TaAlRu (Pmma)

TaAlRu was derived from TiAl2 (Cmmm) by making a 2 + 2 superlattice of Al and Ru (100) planes, then replacing Ti by Ta.

We optimised the atoms and lattice with plane-wave r2SCAN in our DFT code, keeping the symmetry. For comparison we relaxed it with the hybrid HSE06 (our DFT code), PBEsol (our DFT code) and the machine-learned potential PET-OMAD-S.

Computing times, on virtual CPUs of a shared AMD EPYC server
Method | k-points | One run
r2SCAN (our DFT code) | 8×4×3 | 1.8 min on 2 CPUs
PBEsol (our DFT code) | 8×4×3 | 2.4 min on 1 CPU
r2SCAN+D3(BJ)-ATM (our DFT code) | 8×4×3 | 67 s on 2 CPUs
SCAN+rVV10 (VASP) | 8×4×3 | not given
HSE06 (our DFT code) | 8×4×3 | 95 s on 12 CPUs
PET-OMAD-S | n/a | under 1 s on 1 CPU
One run is the wall time to compute the 24-atom cell from scratch, at fixed geometry with those k-points, plus any analysis of its bands, orbitals and charges, which differs between methods.

HSE06 tends to make a metal's bands too wide and its moments too large, so a GGA is often nearer to measurement. The density of states is a broadened average over interpolated bands, and can be 20% or more from the value at the Fermi level itself.

The crystal is orthorhombic, Pmma (No. 51), with a = 12.197 Å, b = 3.941 Å, c = 7.716 Å. Its sites are Ru 2e (1/4, 0, 0.379), 2f (1/4, 1/2, 0.621), 4j (0.0815, 1/2, 0.370); Al 2e (3/4, 0, 0.128), 2f (1/4, 1/2, 0.156), 4j (0.5865, 1/2, 0.135); Ta 4i (0.0946, 0, 0.609), 4i (0.0868, 0, 0.132).

At 0 K, PBEsol finds no imaginary vibration at the zone centre.

Property | Method and value
Formation energy (eV/atom) | r2SCAN gives −0.346, HSE06 gives −0.415, PBEsol gives −0.297, PET-OMAD-S gives −0.315
Volume per atom (Å³) | r2SCAN gives 15.45, HSE06 gives 15.41, PBEsol gives 15.27, PET-OMAD-S gives 15.28
Bulk modulus (GPa) | r2SCAN gives 195, PBEsol gives 195, PET-OMAD-S gives 191
Density of states within 0.4 eV of E_F (states/eV per atom) | r2SCAN gives 0.58, HSE06 gives 0.46, PBEsol gives 0.62
Shear modulus (GPa) | r2SCAN gives 80, PBEsol gives 80, PET-OMAD-S gives 84
Debye temperature from elasticity (K) | r2SCAN gives 360, PBEsol gives 360, PET-OMAD-S gives 368

It has no band gap in r2SCAN, and the states at the Fermi level are mainly Ta d and Ru d. It has none in HSE06 either.